Relaxed structures: Zn2SSe

Biaxial strain was applied to Zn2SSe in the (11-20) plane. Positive strain is tensile. The atoms and the rest of the lattice relaxed, so that the only stress is the imposed one.

Zn2SSe (P3m1), +1% biaxial strain in the (11-20) plane, relaxed in r2SCAN (VASP):
{"group": "Cm", "cell": {"a": 6.834, "b": 3.877, "c": 19.366, "beta": 90.0}, "sites": [["S", "2a", 0.166, 0.5, 0.0373], ["S", "2a", 0.3339, 0, 0.544], ["S", "2a", 0.4953, 0.5, 0.877], ["Se", "2a", 0.005, 0, 0.3779], ["Se", "2a", 0.1653, 0.5, 0.7113], ["Se", "2a", 0.3348, 0, 0.2046], ["Zn", "2a", 0.0022, 0, 0.5057], ["Zn", "2a", 0.164, 0.5, 0.8388], ["Zn", "2a", 0.1656, 0.5, 0.1583], ["Zn", "2a", 0.3344, 0, 0.6649], ["Zn", "2a", 0.3359, 0, 0.3316], ["Zn", "2a", 0.4977, 0.5, 0.9987]]}

Zn2SSe (P3m1), +1% biaxial strain in the (11-20) plane, relaxed in PBEsol (GPAW):
{"group": "Cm", "cell": {"a": 6.79, "b": 3.85, "c": 19.256, "beta": 90.0}, "sites": [["S", "2a", 0.1658, 0.5, 0.0372], ["S", "2a", 0.3341, 0, 0.544], ["S", "2a", 0.4946, 0.5, 0.8769], ["Se", "2a", 0.0056, 0, 0.378], ["Se", "2a", 0.1645, 0.5, 0.7115], ["Se", "2a", 0.3356, 0, 0.2047], ["Zn", "2a", 0.0028, 0, 0.5057], ["Zn", "2a", 0.1634, 0.5, 0.8389], ["Zn", "2a", 0.1664, 0.5, 0.1581], ["Zn", "2a", 0.3338, 0, 0.6649], ["Zn", "2a", 0.3364, 0, 0.3315], ["Zn", "2a", 0.4971, 0.5, 0.9986]]}

Zn2SSe (P3m1), +2% biaxial strain in the (11-20) plane, relaxed in r2SCAN (VASP):
{"group": "Cm", "cell": {"a": 6.902, "b": 3.849, "c": 19.558, "beta": 90.0}, "sites": [["S", "2a", 0.1645, 0.5, 0.0375], ["S", "2a", 0.3356, 0, 0.5442], ["S", "2a", 0.4901, 0.5, 0.8772], ["Se", "2a", 0.0101, 0, 0.3781], ["Se", "2a", 0.1628, 0.5, 0.7115], ["Se", "2a", 0.3374, 0, 0.2049], ["Zn", "2a", 0.0059, 0, 0.5053], ["Zn", "2a", 0.1604, 0.5, 0.8385], ["Zn", "2a", 0.1662, 0.5, 0.1581], ["Zn", "2a", 0.3341, 0, 0.6647], ["Zn", "2a", 0.3387, 0, 0.3316], ["Zn", "2a", 0.4943, 0.5, 0.9983]]}

Zn2SSe (P3m1), +2% biaxial strain in the (11-20) plane, relaxed in PBEsol (GPAW):
{"group": "Cm", "cell": {"a": 6.857, "b": 3.821, "c": 19.447, "beta": 90.0}, "sites": [["S", "2a", 0.1647, 0.5, 0.0375], ["S", "2a", 0.3352, 0, 0.5442], ["S", "2a", 0.4897, 0.5, 0.8772], ["Se", "2a", 0.0106, 0, 0.3782], ["Se", "2a", 0.1627, 0.5, 0.7117], ["Se", "2a", 0.3376, 0, 0.2049], ["Zn", "2a", 0.0057, 0, 0.5055], ["Zn", "2a", 0.1603, 0.5, 0.8386], ["Zn", "2a", 0.166, 0.5, 0.1579], ["Zn", "2a", 0.3342, 0, 0.6647], ["Zn", "2a", 0.3391, 0, 0.3313], ["Zn", "2a", 0.4942, 0.5, 0.9984]]}

Zn2SSe (P3m1), +3% biaxial strain in the (11-20) plane, relaxed in r2SCAN (VASP):
{"group": "Cm", "cell": {"a": 6.97, "b": 3.822, "c": 19.75, "beta": 90.0}, "sites": [["S", "2a", 0.1613, 0.5, 0.0378], ["S", "2a", 0.338, 0, 0.5444], ["S", "2a", 0.4835, 0.5, 0.8774], ["Se", "2a", 0.0177, 0, 0.3782], ["Se", "2a", 0.1615, 0.5, 0.7115], ["Se", "2a", 0.3388, 0, 0.2051], ["Zn", "2a", 0.0099, 0, 0.5051], ["Zn", "2a", 0.155, 0.5, 0.8383], ["Zn", "2a", 0.1652, 0.5, 0.158], ["Zn", "2a", 0.3352, 0, 0.6646], ["Zn", "2a", 0.3447, 0, 0.3315], ["Zn", "2a", 0.4892, 0.5, 0.9981]]}

Zn2SSe (P3m1), +3% biaxial strain in the (11-20) plane, relaxed in PBEsol (GPAW):
{"group": "Cm", "cell": {"a": 6.924, "b": 3.795, "c": 19.637, "beta": 90.0}, "sites": [["S", "2a", 0.164, 0.5, 0.0377], ["S", "2a", 0.3359, 0, 0.5445], ["S", "2a", 0.4857, 0.5, 0.8775], ["Se", "2a", 0.0148, 0, 0.3783], ["Se", "2a", 0.161, 0.5, 0.7118], ["Se", "2a", 0.3393, 0, 0.2051], ["Zn", "2a", 0.008, 0, 0.5052], ["Zn", "2a", 0.1578, 0.5, 0.8384], ["Zn", "2a", 0.1657, 0.5, 0.1578], ["Zn", "2a", 0.3347, 0, 0.6645], ["Zn", "2a", 0.3412, 0, 0.3312], ["Zn", "2a", 0.4919, 0.5, 0.9982]]}

Zn2SSe (P3m1), +3% biaxial strain in the (11-20) plane, other dimensions held, relaxed in r2SCAN (VASP):
{"group": "Cm", "cell": {"a": 6.97, "b": 3.907, "c": 19.75, "beta": 90.0}, "sites": [["S", "2a", 0.1644, 0.5, 0.0375], ["S", "2a", 0.3357, 0, 0.5442], ["S", "2a", 0.4916, 0.5, 0.8772], ["Se", "2a", 0.0089, 0, 0.3778], ["Se", "2a", 0.1633, 0.5, 0.7113], ["Se", "2a", 0.3367, 0, 0.2047], ["Zn", "2a", 0.005, 0, 0.5054], ["Zn", "2a", 0.161, 0.5, 0.8386], ["Zn", "2a", 0.1663, 0.5, 0.1583], ["Zn", "2a", 0.3336, 0, 0.665], ["Zn", "2a", 0.3386, 0, 0.3317], ["Zn", "2a", 0.4951, 0.5, 0.9984]]}

Zn2SSe (P3m1), +3% biaxial strain in the (11-20) plane, other dimensions held, relaxed in PBEsol (GPAW):
{"group": "Cm", "cell": {"a": 6.924, "b": 3.881, "c": 19.637, "beta": 90.0}, "sites": [["S", "2a", 0.1653, 0.5, 0.0375], ["S", "2a", 0.3347, 0, 0.5442], ["S", "2a", 0.492, 0.5, 0.8772], ["Se", "2a", 0.0083, 0, 0.3779], ["Se", "2a", 0.1634, 0.5, 0.7114], ["Se", "2a", 0.3368, 0, 0.2047], ["Zn", "2a", 0.0041, 0, 0.5055], ["Zn", "2a", 0.1615, 0.5, 0.8387], ["Zn", "2a", 0.1663, 0.5, 0.1582], ["Zn", "2a", 0.3339, 0, 0.6649], ["Zn", "2a", 0.3378, 0, 0.3315], ["Zn", "2a", 0.4959, 0.5, 0.9985]]}
